Relaxed structures from a DFT study of In on Mo's site in MoS2 (R3m)

They can include metastable forms and reference structures, such as a clean host or a free molecule. Learned potentials proposed many of the starting structures, and made any amorphous part.

A periodic cell (InMo15S32, net moment 3 μB), relaxed in DD-RSH-CAM:
48
Lattice="6.3508 -3.6667 -6.1949 0 7.3333 -6.1949 6.3508 3.6667 6.1949" pbc="T T T"
In 6.354 3.677 -12.366
S 6.354 -1.645 -7.774
S 4.758 0.97 -7.752
S 7.95 0.971 -7.752
S 3.216 3.638 -7.754
S 9.492 3.639 -7.753
S 1.738 6.331 -7.77
S 10.971 6.331 -7.77
S 4.81 6.404 -7.753
S 7.899 6.404 -7.753
S 6.354 3.67 -7.745
Mo 4.744 -0.809 -6.199
Mo 7.965 -0.809 -6.199
Mo 3.18 1.836 -6.2
Mo 6.354 1.854 -6.202
Mo 1.675 4.514 -6.197
Mo 11.035 4.514 -6.197
Mo 4.784 4.578 -6.201
Mo 7.926 4.578 -6.2
Mo 3.284 7.299 -6.198
Mo 9.425 7.3 -6.198
S 6.354 3.67 -4.658
S 6.355 -1.631 -4.615
S 4.757 0.974 -4.646
S 7.952 0.974 -4.647
S 3.221 3.634 -4.644
S 9.488 3.634 -4.644
S 1.755 6.319 -4.61
S 10.954 6.319 -4.609
S 4.815 6.401 -4.642
S 7.895 6.401 -4.642
S 3.17 1.836 -1.522
S 6.354 1.836 -1.544
S 9.537 1.837 -1.522
S 4.774 4.58 -1.542
S 7.934 4.58 -1.542
S 6.354 7.342 -1.52
Mo 6.355 0 -0.004
Mo 4.774 2.751 -0.004
Mo 7.935 2.752 -0.003
Mo 3.178 5.503 -0.006
Mo 6.354 5.494 -0.003
S 3.17 1.837 1.512
S 6.354 1.835 1.537
S 9.539 1.837 1.512
S 4.772 4.58 1.536
S 7.936 4.58 1.537
S 6.354 7.343 1.512
